Crystal record: C17Fe5PdO16 (P-1)

C17Fe5PdO16 was modelled from C17Fe5NiO16 (P-1) by replacing Ni by Pd.

HSE06+D3: hybrid DFT (VASP), gave the structure
r2SCAN+D3(BJ): meta-GGA DFT (our DFT code), relaxed for itself

Computing times, on virtual CPUs of a shared AMD EPYC server
Method | k-points | One run
HSE06+D3 (VASP) | 2×2×1 | not given
r2SCAN+D3(BJ) (our DFT code) | 3×3×1 | 1.7 min on 6 CPUs
r2SCAN+rVV10 (our DFT code) | 3×3×1 | 44 s on 6 CPUs
HISS (our DFT code) | 2×1×1 | 3.1 min on 6 CPUs
One run is the wall time to compute the 78-atom cell from scratch, at fixed geometry with those k-points, plus any analysis of its bands, orbitals and charges, which differs between methods. Semilocal runs correct the energies, forces and stresses of HSE06+D3 (VASP) for a coarse k-mesh, and a single run's time leaves them out.

The properties listed below are for a state with no moment on Fe. The formation energy's elemental references include diamond-cubic C. HSE06+D3 (VASP): In tests on layered crystals, this functional mostly had a layer's own lattice within 1%, but put the layers 2 to 3% too far apart. The HSE06+D3 k-mesh is coarse, which can put its gap about 0.05 eV off.

The crystal is triclinic (P-1). Its primitive cell in POSCAR format:
C17Fe5PdO16
1.0
9.0722 -0.1563 -0.2543
4.1826 8.3704 -0.0755
1.2745 0.5891 15.1331
C O Fe Pd
34 32 10 2
Direct
0.1881 0.7502 0.2598
0.8119 0.2498 0.7402
0.4004 0.7886 0.4712
0.5996 0.2114 0.5288
0.8766 0.8304 0.1322
0.1234 0.1696 0.8678
0.1167 0.5588 0.1091
0.8833 0.4412 0.8909
0.1514 0.8143 0.0626
0.8486 0.1857 0.9374
0.0345 0.0595 0.3602
0.9655 0.9405 0.6398
0.0135 0.122 0.1902
0.9865 0.878 0.8098
0.8123 0.0458 0.2667
0.1877 0.9542 0.7333
0.3345 0.9801 0.1304
0.6655 0.0199 0.8696
0.5092 0.6912 0.1277
0.4908 0.3088 0.8723
0.4602 0.8312 0.2737
0.5398 0.1688 0.7263
0.4524 0.427 0.154
0.5476 0.573 0.846
0.2886 0.3727 0.2795
0.7114 0.6273 0.7205
0.5042 0.4733 0.3148
0.4958 0.5267 0.6852
0.9498 0.575 0.2925
0.0502 0.425 0.7075
0.8796 0.8047 0.3929
0.1204 0.1953 0.6071
0.1387 0.5723 0.4284
0.8613 0.4277 0.5716
0.4711 0.7948 0.5293
0.5289 0.2052 0.4707
0.7427 0.884 0.1125
0.2573 0.116 0.8875
0.1267 0.451 0.073
0.8733 0.549 0.927
0.1721 0.8632 0.9939
0.8279 0.1368 0.0061
0.0124 0.1404 0.4179
0.9876 0.8596 0.5821
0.9896 0.2317 0.1448
0.0104 0.7683 0.8552
0.6726 0.1093 0.2662
0.3274 0.8907 0.7338
0.3481 0.0828 0.0918
0.6519 0.9172 0.9082
0.6273 0.6216 0.0882
0.3727 0.3784 0.9118
0.5709 0.8517 0.2935
0.4291 0.1483 0.7065
0.5249 0.3519 0.0965
0.4751 0.6481 0.9035
0.2702 0.2607 0.2981
0.7298 0.7393 0.7019
0.6231 0.4193 0.3528
0.3769 0.5807 0.6472
0.8797 0.506 0.2724
0.1203 0.494 0.7276
0.771 0.8732 0.4391
0.229 0.1268 0.5609
0.1852 0.4964 0.4922
0.8148 0.5036 0.5078
0.0855 0.7368 0.1575
0.9145 0.2632 0.8425
0.0275 0.9634 0.264
0.9725 0.0366 0.736
0.3335 0.8104 0.19
0.6665 0.1896 0.81
0.3348 0.5333 0.245
0.6652 0.4667 0.755
0.0525 0.6811 0.3303
0.9475 0.3189 0.6697
0.2986 0.777 0.3663
0.7014 0.223 0.6337

Band gap (eV): HSE06+D3 gives 2.49, r2SCAN+D3(BJ) gives 1.77
Formation energy (eV/atom): r2SCAN+D3(BJ) gives −0.649
Volume per atom (Å³): HSE06+D3 gives 14.89, r2SCAN+D3(BJ) gives 14.34

In HSE06+D3 the gap is direct.

At 0 K, rVV10 in our DFT code finds no imaginary vibration at the zone centre, though the machine-learned potential PET-OMat-S+D3(BJ) finds it unstable against strain.